Relaxed structures: In2Ga3P2As3

In In2Ga3P2As3, every P atom was replaced by N or Sb. Each began in the structure of In2Ga3P2As3, and the atoms and the lattice relaxed within its symmetry.

In2Ga3P2As3 (Imm2), relaxed in r2SCAN (our DFT code):
{"group": "Imm2", "cell": {"a": 4.054, "b": 4.074, "c": 28.928}, "sites": [["As", "2a", 0, 0, 0.3514], ["As", "2a", 0, 0, 0.5535], ["As", "2a", 0, 0, 0.7552], ["Ga", "2b", 0, 0.5, 0.3996], ["Ga", "2b", 0, 0.5, 0.6012], ["Ga", "2b", 0, 0.5, 0.8029], ["In", "2b", 0, 0.5, 0.1988], ["In", "2b", 0, 0.5, 0.9971], ["P", "2a", 0, 0, 0.146], ["P", "2a", 0, 0, 0.9443]]}

In2Ga3P2As3 (Imm2), relaxed in optPBE-vdW (VASP):
{"group": "Imm2", "cell": {"a": 4.122, "b": 4.145, "c": 29.384}, "sites": [["As", "2a", 0, 0, 0.3516], ["As", "2a", 0, 0, 0.5534], ["As", "2a", 0, 0, 0.7549], ["Ga", "2b", 0, 0.5, 0.3999], ["Ga", "2b", 0, 0.5, 0.6012], ["Ga", "2b", 0, 0.5, 0.8029], ["In", "2b", 0, 0.5, 0.1984], ["In", "2b", 0, 0.5, 0.997], ["P", "2a", 0, 0, 0.146], ["P", "2a", 0, 0, 0.9446]]}

In2Ga3P2As3 (Imm2), relaxed in HSEsol (our DFT code):
{"group": "Imm2", "cell": {"a": 4.022, "b": 4.041, "c": 28.706}, "sites": [["As", "2a", 0, 0, 0.3514], ["As", "2a", 0, 0, 0.5534], ["As", "2a", 0, 0, 0.755], ["Ga", "2b", 0, 0.5, 0.3997], ["Ga", "2b", 0, 0.5, 0.6012], ["Ga", "2b", 0, 0.5, 0.8028], ["In", "2b", 0, 0.5, 0.1987], ["In", "2b", 0, 0.5, 0.9971], ["P", "2a", 0, 0, 0.1461], ["P", "2a", 0, 0, 0.9446]]}

In2Ga3N2As3 (Imm2), relaxed in r2SCAN (our DFT code):
{"group": "Imm2", "cell": {"a": 3.753, "b": 3.874, "c": 26.82}, "sites": [["As", "2b", 0, 0.5, 0.3589], ["As", "2b", 0, 0.5, 0.5546], ["As", "2b", 0, 0.5, 0.7503], ["Ga", "2a", 0, 0, 0.4124], ["Ga", "2a", 0, 0, 0.607], ["Ga", "2a", 0, 0, 0.803], ["In", "2a", 0, 0, 0.1842], ["In", "2a", 0, 0, 0.9893], ["N", "2b", 0, 0.5, 0.1428], ["N", "2b", 0, 0.5, 0.9475]]}

In2Ga3N2As3 (Imm2), relaxed in PBEsol (our DFT code):
{"group": "Imm2", "cell": {"a": 3.678, "b": 3.872, "c": 27.202}, "sites": [["As", "2b", 0, 0.5, 0.3591], ["As", "2b", 0, 0.5, 0.5551], ["As", "2b", 0, 0.5, 0.7507], ["Ga", "2a", 0, 0, 0.4128], ["Ga", "2a", 0, 0, 0.6073], ["Ga", "2a", 0, 0, 0.8028], ["In", "2a", 0, 0, 0.1828], ["In", "2a", 0, 0, 0.9885], ["N", "2b", 0, 0.5, 0.1429], ["N", "2b", 0, 0.5, 0.9478]]}

In2Ga3N2As3 (Imm2), relaxed in optPBE-vdW (VASP):
{"group": "Imm2", "cell": {"a": 3.785, "b": 3.93, "c": 27.633}, "sites": [["As", "2a", 0, 0, 0.3588], ["As", "2a", 0, 0, 0.5548], ["As", "2a", 0, 0, 0.7505], ["Ga", "2b", 0, 0.5, 0.4124], ["Ga", "2b", 0, 0.5, 0.6071], ["Ga", "2b", 0, 0.5, 0.803], ["In", "2b", 0, 0.5, 0.1838], ["In", "2b", 0, 0.5, 0.9891], ["N", "2a", 0, 0, 0.1429], ["N", "2a", 0, 0, 0.9476]]}

In2Ga3N2As3 (Imm2), relaxed in HSE06 (our DFT code):
{"group": "Imm2", "cell": {"a": 3.75, "b": 3.872, "c": 26.862}, "sites": [["As", "2b", 0, 0.5, 0.359], ["As", "2b", 0, 0.5, 0.5545], ["As", "2b", 0, 0.5, 0.7499], ["Ga", "2a", 0, 0, 0.4128], ["Ga", "2a", 0, 0, 0.6072], ["Ga", "2a", 0, 0, 0.8028], ["In", "2a", 0, 0, 0.1839], ["In", "2a", 0, 0, 0.9894], ["N", "2b", 0, 0.5, 0.1429], ["N", "2b", 0, 0.5, 0.9478]]}

In2Ga3N2As3 (Imm2), relaxed in HSEsol (our DFT code):
{"group": "Imm2", "cell": {"a": 3.716, "b": 3.842, "c": 26.586}, "sites": [["As", "2a", 0, 0, 0.3591], ["As", "2a", 0, 0, 0.5545], ["As", "2a", 0, 0, 0.7499], ["Ga", "2b", 0, 0.5, 0.4129], ["Ga", "2b", 0, 0.5, 0.6072], ["Ga", "2b", 0, 0.5, 0.8028], ["In", "2b", 0, 0.5, 0.1838], ["In", "2b", 0, 0.5, 0.9893], ["N", "2a", 0, 0, 0.1428], ["N", "2a", 0, 0, 0.9478]]}

In2Ga3Sb2As3 (Imm2), relaxed in r2SCAN (our DFT code):
{"group": "Imm2", "cell": {"a": 4.244, "b": 4.273, "c": 30.254}, "sites": [["As", "2b", 0, 0.5, 0.1531], ["As", "2b", 0, 0.5, 0.7414], ["As", "2b", 0, 0.5, 0.9471], ["Ga", "2a", 0, 0, 0.1972], ["Ga", "2a", 0, 0, 0.4024], ["Ga", "2a", 0, 0, 0.6083], ["In", "2a", 0, 0, 0.7926], ["In", "2a", 0, 0, 0.9985], ["Sb", "2b", 0, 0.5, 0.3518], ["Sb", "2b", 0, 0.5, 0.5576]]}

In2Ga3Sb2As3 (Imm2), relaxed in PBEsol (our DFT code):
{"group": "Imm2", "cell": {"a": 4.234, "b": 4.263, "c": 30.089}, "sites": [["As", "2b", 0, 0.5, 0.1531], ["As", "2b", 0, 0.5, 0.7414], ["As", "2b", 0, 0.5, 0.9471], ["Ga", "2a", 0, 0, 0.1973], ["Ga", "2a", 0, 0, 0.4025], ["Ga", "2a", 0, 0, 0.6083], ["In", "2a", 0, 0, 0.7926], ["In", "2a", 0, 0, 0.9984], ["Sb", "2b", 0, 0.5, 0.3518], ["Sb", "2b", 0, 0.5, 0.5575]]}

In2Ga3Sb2As3 (Imm2), relaxed in optPBE-vdW (VASP):
{"group": "Imm2", "cell": {"a": 4.327, "b": 4.353, "c": 30.75}, "sites": [["As", "2a", 0, 0, 0.153], ["As", "2a", 0, 0, 0.7416], ["As", "2a", 0, 0, 0.9472], ["Ga", "2b", 0, 0.5, 0.1973], ["Ga", "2b", 0, 0.5, 0.4024], ["Ga", "2b", 0, 0.5, 0.608], ["In", "2b", 0, 0.5, 0.7929], ["In", "2b", 0, 0.5, 0.9985], ["Sb", "2a", 0, 0, 0.3517], ["Sb", "2a", 0, 0, 0.5574]]}

In2Ga3Sb2As3 (Imm2), relaxed in HSE06 (our DFT code):
{"group": "Imm2", "cell": {"a": 4.247, "b": 4.268, "c": 30.293}, "sites": [["As", "2a", 0, 0, 0.153], ["As", "2a", 0, 0, 0.7417], ["As", "2a", 0, 0, 0.9472], ["Ga", "2b", 0, 0.5, 0.1974], ["Ga", "2b", 0, 0.5, 0.4024], ["Ga", "2b", 0, 0.5, 0.608], ["In", "2b", 0, 0.5, 0.7929], ["In", "2b", 0, 0.5, 0.9985], ["Sb", "2a", 0, 0, 0.3516], ["Sb", "2a", 0, 0, 0.5573]]}

In2Ga3Sb2As3 (Imm2), relaxed in HSEsol (our DFT code):
{"group": "Imm2", "cell": {"a": 4.202, "b": 4.23, "c": 29.991}, "sites": [["As", "2b", 0, 0.5, 0.1531], ["As", "2b", 0, 0.5, 0.7416], ["As", "2b", 0, 0.5, 0.9472], ["Ga", "2a", 0, 0, 0.1973], ["Ga", "2a", 0, 0, 0.4024], ["Ga", "2a", 0, 0, 0.6081], ["In", "2a", 0, 0, 0.7928], ["In", "2a", 0, 0, 0.9985], ["Sb", "2b", 0, 0.5, 0.3517], ["Sb", "2b", 0, 0.5, 0.5574]]}

In2Ga3Sb2As3 (Imm2), relaxed in LDA (CP2K):
{"group": "Imm2", "cell": {"a": 4.205, "b": 4.231, "c": 29.856}, "sites": [["As", "2b", 0, 0.5, 0.153], ["As", "2b", 0, 0.5, 0.7415], ["As", "2b", 0, 0.5, 0.9471], ["Ga", "2a", 0, 0, 0.1973], ["Ga", "2a", 0, 0, 0.4024], ["Ga", "2a", 0, 0, 0.608], ["In", "2a", 0, 0, 0.7929], ["In", "2a", 0, 0, 0.9986], ["Sb", "2b", 0, 0.5, 0.3518], ["Sb", "2b", 0, 0.5, 0.5575]]}
